Relaxed structures: AuIn2Sn2Sb

Films of AuIn2Sn2Sb with (11-20) faces were cut to different thicknesses. Each has the bulk's composition, and bare surfaces. Indices refer to the conventional cell of the ordered crystal (R-3m). The in-plane lattice was held at the bulk's, and all atoms relaxed.

The (11-20) surface of AuIn2Sn2Sb (R-3m), 5.4 Å film, relaxed in r2SCAN:
12
Lattice="8.7168 -0.0163 0 -1.9523 6.5378 0 0 0 15.6885" pbc="T T F"
In 1.22 1.085 6.478
Sn 5.247 1.289 6.512
Sn 1.517 5.233 6.512
In 5.545 5.437 6.478
Sb -0.976 3.269 6.629
Au 3.382 3.261 6.771
Au 0 0 8.918
Sb 4.358 -0.008 9.059
Sn 6.852 1.956 9.177
In 2.162 2.176 9.211
In 4.602 4.345 9.211
Sn -0.087 4.566 9.177

The (11-20) surface of AuIn2Sn2Sb (R-3m), 5.4 Å film, relaxed in PBEsol:
12
Lattice="8.6248 -0.0006 0 -1.92 6.4644 0 0 0 15.6885" pbc="T T F"
In 1.252 1.071 6.473
Sn 5.215 1.285 6.499
Sn 1.49 5.179 6.499
In 5.453 5.393 6.473
Sb -0.96 3.232 6.645
Au 3.352 3.232 6.799
Au 0 0 8.89
Sb 4.312 0 9.044
Sn 6.763 1.946 9.19
In 2.101 2.161 9.215
In 4.604 4.303 9.215
Sn -0.058 4.518 9.19

The (11-20) surface of AuIn2Sn2Sb (R-3m), 8.1 Å film, relaxed in r2SCAN:
18
Lattice="8.7168 -0.0163 0 -1.9523 6.5378 0 0 0 18.377" pbc="T T F"
Sb -0.976 3.269 5.675
In 1.144 1.152 6.451
In 5.62 5.37 6.451
Sn 5.518 1.544 6.601
Sn 1.246 4.978 6.601
Au 3.382 3.261 6.901
Au 0 0 9.188
Sb 4.358 -0.008 9.188
Sn 6.968 1.996 9.188
In 2.124 2.081 9.188
In 4.64 4.44 9.188
Sn -0.204 4.526 9.188
Au 3.382 3.261 11.476
Sn 5.518 1.544 11.776
Sn 1.246 4.978 11.776
In 1.144 1.152 11.926
In 5.62 5.37 11.926
Sb -0.976 3.269 12.702

The (11-20) surface of AuIn2Sn2Sb (R-3m), 8.1 Å film, relaxed in PBEsol:
18
Lattice="8.6248 -0.0006 0 -1.92 6.4644 0 0 0 18.377" pbc="T T F"
Sb -0.96 3.232 5.796
In 1.147 1.127 6.506
In 5.558 5.336 6.506
Sn 5.425 1.46 6.579
Sn 1.279 5.004 6.579
Au 3.352 3.232 6.879
Au 0 0 9.188
Sb 4.312 0 9.188
Sn 6.859 1.998 9.188
In 2.098 2.123 9.188
In 4.607 4.341 9.188
Sn -0.154 4.466 9.188
Au 3.352 3.232 11.498
Sn 5.425 1.46 11.798
Sn 1.279 5.004 11.798
In 1.147 1.127 11.871
In 5.558 5.336 11.871
Sb -0.96 3.232 12.581

The (11-20) surface of AuIn2Sn2Sb (R-3m), 10.8 Å film, relaxed in r2SCAN:
24
Lattice="8.7168 -0.0163 0 -1.9523 6.5378 0 0 0 21.0655" pbc="T T F"
Sn 5.279 1.289 6.151
Sb -0.976 3.269 6.243
Sn 1.486 5.232 6.151
In 1.263 1.127 6.601
In 5.502 5.395 6.601
Au 3.382 3.261 6.831
Sb 4.358 -0.008 8.706
Sn 6.835 1.981 8.877
Sn -0.07 4.54 8.877
Au 0 0 9.155
In 2.237 2.245 9.321
In 4.528 4.276 9.321
In 1.145 1.016 11.744
In 5.619 5.506 11.744
Au 3.382 3.261 11.91
Sn 5.264 1.263 12.188
Sn 1.5 5.258 12.188
Sb -0.976 3.269 12.359
Au 0 0 14.235
In 2.119 2.134 14.465
In 4.645 4.387 14.465
Sb 4.358 -0.008 14.822
Sn 6.82 1.955 14.915
Sn -0.056 4.566 14.915

The (11-20) surface of AuIn2Sn2Sb (R-3m), 10.8 Å film, relaxed in PBEsol:
24
Lattice="8.6248 -0.0006 0 -1.92 6.4644 0 0 0 21.0655" pbc="T T F"
Sn 5.231 1.293 6.228
Sn 1.473 5.17 6.228
Sb -0.96 3.232 6.314
In 1.255 1.08 6.655
In 5.449 5.384 6.655
Au 3.352 3.232 6.872
Sb 4.312 0 8.809
Sn 6.751 1.97 8.981
Sn -0.046 4.494 8.981
Au 0 0 9.213
In 2.193 2.239 9.324
In 4.512 4.225 9.324
In 1.159 0.993 11.741
In 5.545 5.471 11.741
Au 3.352 3.232 11.853
Sn 5.227 1.261 12.084
Sn 1.478 5.202 12.084
Sb -0.96 3.232 12.256
Au 0 0 14.193
In 2.097 2.152 14.411
In 4.608 4.312 14.411
Sb 4.312 0 14.752
Sn 6.746 1.938 14.838
Sn -0.041 4.526 14.838
